Crystal record: Ti2TaCo (I4/mmm)

Ti2TaCo was derived from Ti2TaMn (I4/mmm) by replacing Mn by Co.

How was it computed?
VASP relaxed the cell in PBEsol, with PBE PAW potentials (Ti_sv, Co, Ta_pv), a 500 eV cutoff, Gaussian smearing of 0.1 eV. A copy was also relaxed with the machine-learned potential PET-OMat-S.

Computing times, on virtual CPUs of a shared Intel Xeon server
Method | k-points | One run
PBEsol (VASP) | 9×9×9 | not given
r2SCAN (GPAW) | 9×9×9 | 13 min on 8 CPUs
PET-OMat-S | n/a | under 1 s on 1 CPU
One run is the wall time to compute the 8-atom cell from scratch, at fixed geometry with those k-points, plus any analysis of its bands, orbitals and charges, which differs between methods.

The properties listed below are for a state with no moment on Co. The density of states is a broadened average over interpolated bands, and can be 20% or more from the value at the Fermi level itself.

Where are the atoms?
data_Ti2TaCo
_symmetry_space_group_name_H-M 'I4/mmm'
_symmetry_Int_Tables_number 139
_cell_length_a 4.262
_cell_length_b 4.262
_cell_length_c 13.072
_cell_angle_alpha 90
_cell_angle_beta 90
_cell_angle_gamma 90
loop_
_atom_site_label
_atom_site_fract_x
_atom_site_fract_y
_atom_site_fract_z
Ti1 0 0.5 0
Ti2 0 0 0.1376
Co1 0 0.5 0.25
Ta1 0 0 0.3639

What does the calculation predict?
Formation energy (eV/atom): PBEsol gives −0.159, PET-OMat-S gives −0.141
Volume per atom (Å³): PBEsol gives 14.84, PET-OMat-S gives 15.40
Bulk modulus (GPa): PET-OMat-S gives 151
Density of states at E_F (states/eV per atom): PBEsol gives 0.89

It has no band gap in PBEsol, and the states at the Fermi level are mainly Ti d and Co d.

What is known of its stability?
At 0 K, PET-OMat-S finds no imaginary vibration in a supercell of 32 atoms.